Relaxed structures: CaMgNi4

In CaMgNi4, one Ni atom in 16 was replaced by Cu or Au. All runs used one cell of 24 atoms, in which the atoms and the lattice relaxed.

Cu substituting for Ni in CaMgNi4 (F-43m), 1 in 16, relaxed in PBEsol (VASP):
{"group": "R3m", "cell": {"a": 9.79, "c": 11.993}, "sites": [["Ca", "3a", 0, 0, 0.4983], ["Ca", "9b", 0.1667, 0.3334, 0.8336], ["Cu", "3a", 0, 0, 0.8758], ["Mg", "3a", 0, 0, 0.2499], ["Mg", "9b", 0.0031, 0.5016, 0.2505], ["Ni", "9b", 0.0002, 0.5001, 0.8757], ["Ni", "9b", 0.083, 0.1659, 0.0434], ["Ni", "9b", 0.1678, 0.0839, 0.706], ["Ni", "18c", 0.0009, 0.2507, 0.3748]]}

Au substituting for Ni in CaMgNi4 (F-43m), 1 in 16, relaxed in PBEsol (VASP):
{"group": "R3m", "cell": {"a": 9.82, "c": 12.159}, "sites": [["Au", "3a", 0, 0, 0.8761], ["Ca", "3a", 0, 0, 0.4967], ["Ca", "9b", 0.1679, 0.3359, 0.8336], ["Mg", "3a", 0, 0, 0.2514], ["Mg", "9b", 0.006, 0.503, 0.2509], ["Ni", "9b", 0.0843, 0.1687, 0.0485], ["Ni", "9b", 0.1668, 0.3336, 0.2089], ["Ni", "9b", 0.17, 0.085, 0.7012], ["Ni", "18c", 0.0009, 0.2503, 0.3744]]}
